Trigonal CoPdSn6 from first principles

CoPdSn6 was derived from CoCuSn6 (R-3) by replacing Cu by Pd.

How was it computed?
The geometry is from PBEsol (our DFT code, 420 eV cutoff) under symmetry constraints. Values from the machine-learned potential SevenNet-0, r2SCAN (our DFT code) and optPBE-vdW (VASP) follow a separate relaxation.

Computing times, on virtual CPUs of a shared AMD EPYC server
Method | k-points | One run
PBEsol (our DFT code) | 7×7×7 | 47 s on 1 CPU
optPBE-vdW (VASP) | 7×7×7 | not given
r2SCAN (our DFT code) | 7×7×7 | 72 s on 1 CPU
SevenNet-0 | n/a | under 1 s on 1 CPU
One run is the wall time to compute the 8-atom cell from scratch, at fixed geometry with those k-points, plus any analysis of its bands, orbitals and charges, which differs between methods.

A machine-learned potential finds that this structure, once disturbed, distorts and gains at least 19 meV per atom. PBEsol: This metal's shear constants change too much with the k-mesh or smearing to give. The properties listed below are for a state with no moment on Co. optPBE-vdW is a nonlocal van der Waals functional whose exchange was fitted to molecular dimers. The density of states is a broadened average over interpolated bands, and can be 20% or more from the value at the Fermi level itself.

Where are the atoms?
{"space_group": "R-3 (No. 148, hexagonal axes)", "abc_angstrom": [6.078, 6.078, 17.389], "angles": [90, 90, 120], "sites": [["Co", "3a", 0, 0, 0], ["Pd", "3b", 0, 0, 0.5], ["Sn", "18f", 0.3509, 0.0433, 0.0834]]}

What is known of its stability?
At 0 K, PBEsol finds it unstable against strain.

What does the calculation predict?
Method | Formation energy (eV/atom) | Volume per atom (Å³) | Density of states at E_F (states/eV per atom) | Highest phonon at Γ (cm⁻¹)
PBEsol | −0.105 | 23.18 | 0.62 | 246
SevenNet-0 | −0.170 | 24.29 | n/a | 196
r2SCAN | 0.058 | 23.72 | 0.58 | 243
optPBE-vdW | −0.042 | 24.81 | 0.68 | n/a

It has no band gap in PBEsol, and the states at the Fermi level are mainly Sn p and Co d.